Crystal record: CsRbPt3S4 (Cmmm)

This crystal was built from Cs2Pt3S4 (Fmmm) by replacing 50% of the Cs by Rb in an ordered pattern, then rearranging the Rb and Cs atoms into a pattern of space group Cmmm.

The geometry is from r2SCAN (VASP, 450 eV cutoff) under symmetry constraints. Single-point runs followed with the hybrid HSE06@PBE (GPAW). Values from PBEsol (GPAW) and the machine-learned potential MACE-MPA-0+D3(BJ) follow a separate relaxation.

Computing times, on virtual CPUs of a shared server
Method | k-points | One run
r2SCAN (VASP) | 4×3×3 | not given
r2SCAN (GPAW) | 4×3×3 | 17 min on 8 CPUs
PBEsol (GPAW) | 4×3×3 | 3.3 min on 6 CPUs
LAK (VASP) | 4×3×3 | not given
HSE06@PBE (GPAW) | 2×2×2 | 2.6 min on 6 CPUs
MACE-MPA-0+D3(BJ) | n/a | under 1 s on 1 CPU
One run is the wall time to compute the 18-atom cell from scratch, at fixed geometry with those k-points, plus any analysis of its bands, orbitals and charges, which differs between methods.

Spin-orbit coupling is left out of the properties listed below, though the crystal holds Pt. The formation energy's elemental references include the S8 molecule. In r2SCAN, the conduction edge lies off the points of symmetry and was only roughly located, which at times puts the electron mass 10% or more off.

data_CsRbPt3S4
_symmetry_space_group_name_H-M 'Cmmm'
_symmetry_Int_Tables_number 65
_cell_length_a 10.953
_cell_length_b 13.529
_cell_length_c 6.439
_cell_angle_alpha 90
_cell_angle_beta 90
_cell_angle_gamma 90
loop_
_atom_site_label
_atom_site_fract_x
_atom_site_fract_y
_atom_site_fract_z
S1 0.1681 0.1092 0.5
S2 0.3323 0.109 0
Rb1 0 0.3504 0.5
Cs1 0 0.1564 0
Pt1 0.2511 0 0.2507
Pt2 0 0.5 0
Pt3 0 0 0.5

At 0 K, MACE-MPA-0+D3(BJ) finds a vibration that is very soft or unstable.

Property | r2SCAN | HSE06@PBE | PBEsol | MACE-MPA-0+D3(BJ)
Band gap (eV) | 1.73 | 2.54 | 1.44 | n/a
Formation energy (eV/atom) | −0.881 | n/a | −0.763 | −0.777
Volume per atom (Å³) | 26.50 | n/a | 25.60 | 24.19
Harmonic-mean electron mass (m_e) | 1.006 | n/a | 0.987 | n/a
Harmonic-mean hole mass (m_e) | 1.25 | n/a | 1.15 | n/a

In r2SCAN the gap is indirect; the valence edge is mainly Pt d and S p; the conduction edge is mainly Pt d and S p.